Relaxed structures: Sc2Ge2Te5

The Sc and Ge atoms of Sc2Ge2Te5 were arranged in different patterns on the sites that they share. All patterns used one cell of 18 atoms with 8 of these sites, and the atoms and the lattice relaxed.

Sc2Ge2Te5 (P-3m1), P-3m1 order with 29% unlike pairs, relaxed in rev-vdW-DF2 (Quantum ESPRESSO):
{"group": "P-3m1", "cell": {"a": 4.169, "c": 17.062}, "sites": [["Ge", "2d", "1/3", "2/3", 0.101], ["Sc", "2c", 0, 0, 0.3163], ["Te", "1a", 0, 0, 0], ["Te", "2d", "1/3", "2/3", 0.405], ["Te", "2d", "1/3", "2/3", 0.7947]]}

Sc2Ge2Te5 (P-3m1), P-3m1 order with 43% unlike pairs, relaxed in rev-vdW-DF2 (Quantum ESPRESSO):
{"group": "P-3m1", "cell": {"a": 4.119, "c": 35.173}, "sites": [["Ge", "2c", 0, 0, 0.4154], ["Ge", "2d", "1/3", "2/3", 0.8059], ["Sc", "2c", 0, 0, 0.0896], ["Sc", "2d", "1/3", "2/3", 0.2982], ["Te", "2c", 0, 0, 0.2449], ["Te", "2d", "1/3", "2/3", 0.144], ["Te", "2d", "1/3", "2/3", 0.4574], ["Te", "2d", "1/3", "2/3", 0.6567], ["Te", "2d", "1/3", "2/3", 0.9542]]}

Sc2Ge2Te5 (P3m1), relaxed in rev-vdW-DF2 (Quantum ESPRESSO):
{"group": "P3m1", "cell": {"a": 4.116, "c": 17.637}, "sites": [["Ge", "1a", 0, 0, 0.3338], ["Ge", "1c", "2/3", "1/3", 0.8924], ["Sc", "1a", 0, 0, 0.6836], ["Sc", "1b", "1/3", "2/3", 0.1], ["Te", "1a", 0, 0, 0.994], ["Te", "1b", "1/3", "2/3", 0.4177], ["Te", "1b", "1/3", "2/3", 0.7924], ["Te", "1c", "2/3", "1/3", 0.1901], ["Te", "1c", "2/3", "1/3", 0.596]]}

Sc2Ge2Te5 (P-3m1), P-3m1 order with 14% unlike pairs, relaxed in rev-vdW-DF2 (Quantum ESPRESSO):
{"group": "P-3m1", "cell": {"a": 4.1, "c": 35.355}, "sites": [["Ge", "2c", 0, 0, 0.4166], ["Ge", "2d", "1/3", "2/3", 0.3088], ["Sc", "2c", 0, 0, 0.0895], ["Sc", "2d", "1/3", "2/3", 0.8056], ["Te", "2c", 0, 0, 0.2405], ["Te", "2d", "1/3", "2/3", 0.1429], ["Te", "2d", "1/3", "2/3", 0.4582], ["Te", "2d", "1/3", "2/3", 0.6486], ["Te", "2d", "1/3", "2/3", 0.9547]]}
